Relaxed structures: Cd3HgTe4

Biaxial strain was applied to Cd3HgTe4 in the (001) plane. Positive strain is tensile. The atoms and the rest of the lattice relaxed, so that the only stress is the imposed one.

Cd3HgTe4 (P-43m), relaxed in LDA (Quantum ESPRESSO):
{"group": "P-43m", "cell": {"a": 6.431}, "sites": [["Cd", "3c", 0, 0.5, 0.5], ["Hg", "1a", 0, 0, 0], ["Te", "4e", 0.251, 0.251, 0.749]]}

Cd3HgTe4 (P-43m), -1% biaxial strain in the (001) plane, relaxed in LDA (Quantum ESPRESSO):
{"group": "P-42m", "cell": {"a": 6.367, "c": 6.52}, "sites": [["Cd", "1d", 0.5, 0.5, 0], ["Cd", "2f", 0, 0.5, 0.5], ["Hg", "1a", 0, 0, 0], ["Te", "4n", 0.251, 0.251, 0.7491]]}

Cd3HgTe4 (P-43m), +1% biaxial strain in the (001) plane, relaxed in LDA (Quantum ESPRESSO):
{"group": "P-42m", "cell": {"a": 6.496, "c": 6.341}, "sites": [["Cd", "1d", 0.5, 0.5, 0], ["Cd", "2f", 0, 0.5, 0.5], ["Hg", "1a", 0, 0, 0], ["Te", "4n", 0.2509, 0.2509, 0.749]]}

Cd3HgTe4 (P-43m), +2% biaxial strain in the (001) plane, relaxed in LDA (Quantum ESPRESSO):
{"group": "P-42m", "cell": {"a": 6.56, "c": 6.25}, "sites": [["Cd", "1d", 0.5, 0.5, 0], ["Cd", "2f", 0, 0.5, 0.5], ["Hg", "1a", 0, 0, 0], ["Te", "4n", 0.2509, 0.2509, 0.749]]}

Cd3HgTe4 (P-43m), +2% biaxial strain in the (001) plane, other dimensions held, relaxed in LDA (Quantum ESPRESSO):
{"group": "P-42m", "cell": {"a": 6.56, "c": 6.431}, "sites": [["Cd", "1d", 0.5, 0.5, 0], ["Cd", "2f", 0, 0.5, 0.5], ["Hg", "1a", 0, 0, 0], ["Te", "4n", 0.2508, 0.2508, 0.7491]]}
